Relaxed structures: Ta4Nb3W

A uniaxial stress strained Ta4Nb3W along [100]. Positive strain is tensile. The atoms and the rest of the lattice relaxed, so that the only stress is the imposed one.

Ta4Nb3W (P4/mmm), relaxed in PBEsol (GPAW):
{"group": "P4/mmm", "cell": {"a": 3.255, "c": 13.06}, "sites": [["Nb", "1c", 0.5, 0.5, 0], ["Nb", "2h", 0.5, 0.5, 0.2515], ["Ta", "2g", 0, 0, 0.1264], ["Ta", "2g", 0, 0, 0.3796], ["W", "1d", 0.5, 0.5, 0.5]]}

Ta4Nb3W (P4/mmm), -1.6% uniaxial strain along [100], relaxed in r2SCAN (VASP):
{"group": "Pmmm", "cell": {"a": 3.227, "b": 3.301, "c": 13.268}, "sites": [["Nb", "1f", 0.5, 0.5, 0], ["Nb", "2t", 0.5, 0.5, 0.2518], ["Ta", "2q", 0, 0, 0.1267], ["Ta", "2q", 0, 0, 0.3805], ["W", "1h", 0.5, 0.5, 0.5]]}

Ta4Nb3W (P4/mmm), -1.6% uniaxial strain along [100], relaxed in PBEsol (GPAW):
{"group": "Pmmm", "cell": {"a": 3.203, "b": 3.273, "c": 13.148}, "sites": [["Nb", "1f", 0.5, 0.5, 0], ["Nb", "2t", 0.5, 0.5, 0.2516], ["Ta", "2q", 0, 0, 0.1265], ["Ta", "2q", 0, 0, 0.3797], ["W", "1h", 0.5, 0.5, 0.5]]}

Ta4Nb3W (P4/mmm), -0.8% uniaxial strain along [100], relaxed in r2SCAN (VASP):
{"group": "Pmmm", "cell": {"a": 3.254, "b": 3.291, "c": 13.223}, "sites": [["Nb", "1f", 0.5, 0.5, 0], ["Nb", "2t", 0.5, 0.5, 0.2518], ["Ta", "2q", 0, 0, 0.1267], ["Ta", "2q", 0, 0, 0.3804], ["W", "1h", 0.5, 0.5, 0.5]]}

Ta4Nb3W (P4/mmm), -0.8% uniaxial strain along [100], relaxed in PBEsol (GPAW):
{"group": "Pmmm", "cell": {"a": 3.229, "b": 3.263, "c": 13.101}, "sites": [["Nb", "1f", 0.5, 0.5, 0], ["Nb", "2t", 0.5, 0.5, 0.2516], ["Ta", "2q", 0, 0, 0.1265], ["Ta", "2q", 0, 0, 0.3797], ["W", "1h", 0.5, 0.5, 0.5]]}

Ta4Nb3W (P4/mmm), +0.8% uniaxial strain along [100], relaxed in r2SCAN (VASP):
{"group": "Pmmm", "cell": {"a": 3.268, "b": 3.306, "c": 13.153}, "sites": [["Nb", "1f", 0.5, 0.5, 0], ["Nb", "2t", 0.5, 0.5, 0.2517], ["Ta", "2q", 0, 0, 0.1267], ["Ta", "2q", 0, 0, 0.3803], ["W", "1h", 0.5, 0.5, 0.5]]}

Ta4Nb3W (P4/mmm), +0.8% uniaxial strain along [100], relaxed in PBEsol (GPAW):
{"group": "Pmmm", "cell": {"a": 3.246, "b": 3.281, "c": 13.024}, "sites": [["Nb", "1f", 0.5, 0.5, 0], ["Nb", "2t", 0.5, 0.5, 0.2515], ["Ta", "2q", 0, 0, 0.1264], ["Ta", "2q", 0, 0, 0.3796], ["W", "1h", 0.5, 0.5, 0.5]]}

Ta4Nb3W (P4/mmm), +1.6% uniaxial strain along [100], relaxed in r2SCAN (VASP):
{"group": "Pmmm", "cell": {"a": 3.257, "b": 3.332, "c": 13.125}, "sites": [["Nb", "1f", 0.5, 0.5, 0], ["Nb", "2t", 0.5, 0.5, 0.2516], ["Ta", "2q", 0, 0, 0.1266], ["Ta", "2q", 0, 0, 0.3803], ["W", "1h", 0.5, 0.5, 0.5]]}

Ta4Nb3W (P4/mmm), +1.6% uniaxial strain along [100], relaxed in PBEsol (GPAW):
{"group": "Pmmm", "cell": {"a": 3.236, "b": 3.307, "c": 12.993}, "sites": [["Nb", "1f", 0.5, 0.5, 0], ["Nb", "2t", 0.5, 0.5, 0.2514], ["Ta", "2q", 0, 0, 0.1264], ["Ta", "2q", 0, 0, 0.3795], ["W", "1h", 0.5, 0.5, 0.5]]}

Ta4Nb3W (P4/mmm), +1.6% uniaxial strain along [100], other dimensions held, relaxed in r2SCAN (VASP):
{"group": "Pmmm", "cell": {"a": 3.28, "b": 3.332, "c": 13.185}, "sites": [["Nb", "1f", 0.5, 0.5, 0], ["Nb", "2t", 0.5, 0.5, 0.2517], ["Ta", "2q", 0, 0, 0.1267], ["Ta", "2q", 0, 0, 0.3805], ["W", "1h", 0.5, 0.5, 0.5]]}

Ta4Nb3W (P4/mmm), +1.6% uniaxial strain along [100], other dimensions held, relaxed in PBEsol (GPAW):
{"group": "Pmmm", "cell": {"a": 3.255, "b": 3.307, "c": 13.06}, "sites": [["Nb", "1f", 0.5, 0.5, 0], ["Nb", "2t", 0.5, 0.5, 0.2515], ["Ta", "2q", 0, 0, 0.1265], ["Ta", "2q", 0, 0, 0.3798], ["W", "1h", 0.5, 0.5, 0.5]]}
